Relaxed structures: CrB

A uniaxial stress strained CrB along [010]. Positive strain is tensile. The atoms and the rest of the lattice relaxed, so that the only stress is the imposed one.

CrB (Cmcm), -2% uniaxial strain along [010], relaxed in r2SCAN (our DFT code):
{"group": "Cmcm", "cell": {"a": 2.921, "b": 7.638, "c": 2.911}, "sites": [["B", "4c", 0, 0.4345, 0.75], ["Cr", "4c", 0, 0.1449, 0.75]]}

CrB (Cmcm), -2% uniaxial strain along [010], relaxed in PBEsol (VASP):
{"group": "Cmcm", "cell": {"a": 2.911, "b": 7.618, "c": 2.903}, "sites": [["B", "4c", 0, 0.4342, 0.75], ["Cr", "4c", 0, 0.1451, 0.75]]}

CrB (Cmcm), -2% uniaxial strain along [010], relaxed in r2SCAN+rVV10 (VASP):
{"group": "Cmcm", "cell": {"a": 2.92, "b": 7.635, "c": 2.91}, "sites": [["B", "4c", 0, 0.4344, 0.75], ["Cr", "4c", 0, 0.1454, 0.75]]}

CrB (Cmcm), -1% uniaxial strain along [010], relaxed in r2SCAN (our DFT code):
{"group": "Cmcm", "cell": {"a": 2.912, "b": 7.716, "c": 2.906}, "sites": [["B", "4c", 0, 0.4347, 0.75], ["Cr", "4c", 0, 0.1451, 0.75]]}

CrB (Cmcm), -1% uniaxial strain along [010], relaxed in PBEsol (VASP):
{"group": "Cmcm", "cell": {"a": 2.901, "b": 7.696, "c": 2.899}, "sites": [["B", "4c", 0, 0.4345, 0.75], ["Cr", "4c", 0, 0.1454, 0.75]]}

CrB (Cmcm), -1% uniaxial strain along [010], relaxed in r2SCAN+rVV10 (VASP):
{"group": "Cmcm", "cell": {"a": 2.911, "b": 7.713, "c": 2.905}, "sites": [["B", "4c", 0, 0.4347, 0.75], ["Cr", "4c", 0, 0.1456, 0.75]]}

CrB (Cmcm), +1% uniaxial strain along [010], relaxed in r2SCAN (our DFT code):
{"group": "Cmcm", "cell": {"a": 2.896, "b": 7.872, "c": 2.896}, "sites": [["B", "4c", 0, 0.4352, 0.75], ["Cr", "4c", 0, 0.1454, 0.75]]}

CrB (Cmcm), +1% uniaxial strain along [010], relaxed in PBEsol (VASP):
{"group": "Cmcm", "cell": {"a": 2.884, "b": 7.852, "c": 2.889}, "sites": [["B", "4c", 0, 0.435, 0.25], ["Cr", "4c", 0, 0.1457, 0.25]]}

CrB (Cmcm), +1% uniaxial strain along [010], relaxed in r2SCAN+rVV10 (VASP):
{"group": "Cmcm", "cell": {"a": 2.894, "b": 7.869, "c": 2.895}, "sites": [["B", "4c", 0, 0.4352, 0.25], ["Cr", "4c", 0, 0.1459, 0.25]]}

CrB (Cmcm), +2% uniaxial strain along [010], relaxed in r2SCAN (our DFT code):
{"group": "Cmcm", "cell": {"a": 2.89, "b": 7.95, "c": 2.89}, "sites": [["B", "4c", 0, 0.4355, 0.25], ["Cr", "4c", 0, 0.1455, 0.25]]}

CrB (Cmcm), +2% uniaxial strain along [010], relaxed in PBEsol (VASP):
{"group": "Cmcm", "cell": {"a": 2.877, "b": 7.929, "c": 2.883}, "sites": [["B", "4c", 0, 0.4352, 0.25], ["Cr", "4c", 0, 0.1458, 0.25]]}

CrB (Cmcm), +2% uniaxial strain along [010], relaxed in LDA (our DFT code):
{"group": "Cmcm", "cell": {"a": 2.853, "b": 7.872, "c": 2.86}, "sites": [["B", "4c", 0, 0.4356, 0.25], ["Cr", "4c", 0, 0.146, 0.25]]}

CrB (Cmcm), +2% uniaxial strain along [010], relaxed in r2SCAN+rVV10 (VASP):
{"group": "Cmcm", "cell": {"a": 2.887, "b": 7.947, "c": 2.889}, "sites": [["B", "4c", 0, 0.4354, 0.25], ["Cr", "4c", 0, 0.146, 0.25]]}

CrB (Cmcm), +2% uniaxial strain along [010], other dimensions held, relaxed in r2SCAN (our DFT code):
{"group": "Cmcm", "cell": {"a": 2.904, "b": 7.95, "c": 2.901}, "sites": [["B", "4c", 0, 0.4355, 0.75], ["Cr", "4c", 0, 0.1453, 0.75]]}

CrB (Cmcm), +2% uniaxial strain along [010], other dimensions held, relaxed in PBEsol (VASP):
{"group": "Cmcm", "cell": {"a": 2.892, "b": 7.929, "c": 2.894}, "sites": [["B", "4c", 0, 0.4352, 0.25], ["Cr", "4c", 0, 0.1456, 0.25]]}

CrB (Cmcm), +2% uniaxial strain along [010], other dimensions held, relaxed in r2SCAN+rVV10 (VASP):
{"group": "Cmcm", "cell": {"a": 2.902, "b": 7.947, "c": 2.9}, "sites": [["B", "4c", 0, 0.4354, 0.75], ["Cr", "4c", 0, 0.1458, 0.75]]}
